Relaxed structures: SrPd2GeP

One point defect at a time was put into SrPd2GeP: P vacancy; Ge vacancy; P-on-Pd antisite. The perfect cell has 25 atoms. Its lattice was held, and the atoms relaxed.

A neutral P vacancy in SrPd2GeP (I4mm), 25-atom cell, relaxed in r2SCAN:
{"group": "I4", "cell": {"a": 9.678, "c": 9.987}, "sites": [["Ge", "2a", 0, 0, 0.5737], ["Ge", "8c", 0.099, 0.2978, 0.0717], ["P", "8c", 0.0909, 0.2965, 0.315], ["Pd", "4b", 0, 0.5, 0.4388], ["Pd", "8c", 0.0965, 0.8059, 0.4389], ["Pd", "8c", 0.1211, 0.7601, 0.9628], ["Sr", "2a", 0, 0, 0.1859], ["Sr", "8c", 0.0937, 0.2902, 0.71]]}

A neutral P vacancy in SrPd2GeP (I4mm), 25-atom cell, relaxed in PBEsol:
{"group": "I4", "cell": {"a": 9.589, "c": 9.918}, "sites": [["Ge", "2a", 0, 0, 0.5749], ["Ge", "8c", 0.1005, 0.299, 0.0739], ["P", "8c", 0.0936, 0.2978, 0.3188], ["Pd", "4b", 0, 0.5, 0.4406], ["Pd", "8c", 0.0985, 0.8042, 0.4391], ["Pd", "8c", 0.1143, 0.7706, 0.9579], ["Sr", "2a", 0, 0, 0.1902], ["Sr", "8c", 0.095, 0.2922, 0.7064]]}

A neutral Ge vacancy in SrPd2GeP (I4mm), 25-atom cell, relaxed in r2SCAN:
{"group": "I4", "cell": {"a": 9.678, "c": 9.987}, "sites": [["Ge", "8c", 0.0848, 0.2954, 0.4878], ["P", "2a", 0, 0, 0.2217], ["P", "8c", 0.1041, 0.2981, 0.7328], ["Pd", "4b", 0, 0.5, 0.3511], ["Pd", "8c", 0.1038, 0.8101, 0.3521], ["Pd", "8c", 0.1161, 0.7597, 0.8235], ["Sr", "2a", 0, 0, 0.621], ["Sr", "8c", 0.089, 0.2792, 0.0865]]}

A neutral Ge vacancy in SrPd2GeP (I4mm), 25-atom cell, relaxed in PBEsol:
{"group": "I4", "cell": {"a": 9.589, "c": 9.918}, "sites": [["Ge", "8c", 0.0855, 0.2962, 0.4883], ["P", "2a", 0, 0, 0.223], ["P", "8c", 0.1047, 0.2988, 0.7342], ["Pd", "4b", 0, 0.5, 0.3485], ["Pd", "8c", 0.1033, 0.8095, 0.3512], ["Pd", "8c", 0.115, 0.7617, 0.8239], ["Sr", "2a", 0, 0, 0.6195], ["Sr", "8c", 0.0893, 0.2786, 0.0866]]}

A neutral P-on-Pd antisite in SrPd2GeP (I4mm), 25-atom cell, relaxed in r2SCAN:
25
Lattice="6.4924 2.1641 -4.9935 2.1641 -6.4924 -4.9935 -2.1641 6.4924 -4.9935" pbc="T T T"
Pd 6.496 0.011 -12.583
Pd 4.312 2.061 -12.585
Sr 4.424 0.016 -10.033
Sr -0.031 0.135 -9.874
Sr 4.331 4.304 -9.933
P 6.291 -2.264 -8.938
P 2.379 2.048 -8.882
P 2.146 6.402 -8.761
P 2.175 -2.193 -8.671
Pd 1.953 4.091 -7.576
Pd 4.308 -2.134 -7.533
Pd 6.577 -0.28 -7.479
Pd 2.251 -0.065 -7.535
Pd 4.423 2.097 -7.542
P -0.031 2.638 -7.269
Ge 0.019 0.123 -6.336
Ge 4.238 4.289 -6.303
Ge 4.345 -4.304 -6.235
Ge 4.371 -0.004 -6.167
Ge -0.058 4.627 -6.033
Sr 2.107 -2.199 -5.001
Sr 2.108 2.141 -5.011
P 0.015 -0.014 -3.842
Pd 2.16 0.102 -2.6
Pd -0.041 2.131 -2.531

A neutral P-on-Pd antisite in SrPd2GeP (I4mm), 25-atom cell, relaxed in PBEsol:
25
Lattice="6.4323 2.1441 -4.9589 2.1441 -6.4323 -4.9589 -2.1441 6.4323 -4.9589" pbc="T T T"
Pd 6.442 0.028 -12.501
Pd 4.252 2.071 -12.507
Sr 4.373 0.017 -9.964
Sr 4.293 4.263 -9.877
Sr -0.031 0.129 -9.812
P 6.276 -2.228 -8.835
P 2.323 2.039 -8.777
P 6.443 2.105 -8.743
P 2.138 6.343 -8.669
P 2.169 -2.196 -8.592
Pd 4.3 -2.114 -7.483
Pd 6.52 -0.195 -7.46
Pd 2.235 -0.057 -7.492
Pd 4.366 2.071 -7.489
Pd 1.928 4.091 -7.532
P -0.036 2.566 -7.285
Ge 0.016 0.101 -6.281
Ge 4.191 4.261 -6.26
Ge 4.285 -4.271 -6.187
Ge 4.339 -0.01 -6.114
Ge -0.053 4.566 -5.983
Sr 2.093 -2.178 -4.99
Sr 2.086 2.128 -4.983
Pd 2.141 0.075 -2.59
Pd -0.048 2.075 -2.524
